Orthorhombic Rb2PdPtO4 from first principles

The starting structure is a calculated one from the Open Quantum Materials Database.

Method
VASP relaxed the cell in r2SCAN, with PBE PAW potentials (O, Rb_sv, Pd, Pt), a 520 eV cutoff, Gaussian smearing of 0.1 eV. A copy was also relaxed with the machine-learned potential SevenNet-0.

Computing times, on virtual CPUs of a shared Intel Xeon server
Method | k-points | One run
r2SCAN (VASP) | 6×8×8 | not given
r2SCAN (GPAW) | 6×8×8 | 11 min on 8 CPUs
OFR2 (VASP) | 6×8×8 | not given
r2SCAN+rVV10 (VASP) | 6×8×8 | not given
SevenNet-0 | n/a | under 1 s on 1 CPU
PBEsol+DMFT (w2dynamics) | 8×6×8 | not given
One run is the wall time to compute the 8-atom cell from scratch, at fixed geometry with those k-points, plus any analysis of its bands, orbitals and charges, which differs between methods. DMFT's k-points and times are for primitive cells, which can have fewer atoms, and one run covers its bands and all the iterations of its loop.

The density of states is a broadened average over interpolated bands, and can be 20% or more from the value at the Fermi level itself.

Structure
data_Rb2PdPtO4
_symmetry_space_group_name_H-M 'Amm2'
_symmetry_Int_Tables_number 38
_cell_length_a 5.991
_cell_length_b 4.769
_cell_length_c 12.048
_cell_angle_alpha 90
_cell_angle_beta 90
_cell_angle_gamma 90
loop_
_atom_site_label
_atom_site_fract_x
_atom_site_fract_y
_atom_site_fract_z
O1 0.2452 0 0.5875
O2 0.2552 0 0.799
Rb1 0 0 0.9975
Rb2 0.5 0 0.3901
Pd1 0 0 0.6957
Pt1 0.5 0 0.6906

Properties
Formation energy (eV/atom): r2SCAN gives −1.023, SevenNet-0 gives −0.965
Volume per atom (Å³): r2SCAN gives 21.51, SevenNet-0 gives 22.57
Bulk modulus (GPa): SevenNet-0 gives 29
Density of states at E_F (states/eV per atom): r2SCAN gives 0.73

It has no band gap in r2SCAN, and the states at the Fermi level are mainly O p and Pt d. Local-orbital LDA in the program SIESTA disagrees on the volume per atom, giving 19.64 Å³. The hybrid HSE06 in the program VASP has no result, as it failed a test of convergence. Dynamical mean-field theory (PBEsol+DMFT in w2dynamics; U = 5.2 eV and J = 0.7 eV on Pd d; a static U of 8 eV on O p) describes the paramagnet at 600 K. Such results depend on U and J, and some true Mott insulators stay metals. The paramagnet is a Fermi liquid. It has a mass enhancement of 1.0 and no large unscreened d moment.

Stability
At 0 K, SevenNet-0 finds no imaginary vibration in a supercell of 64 atoms.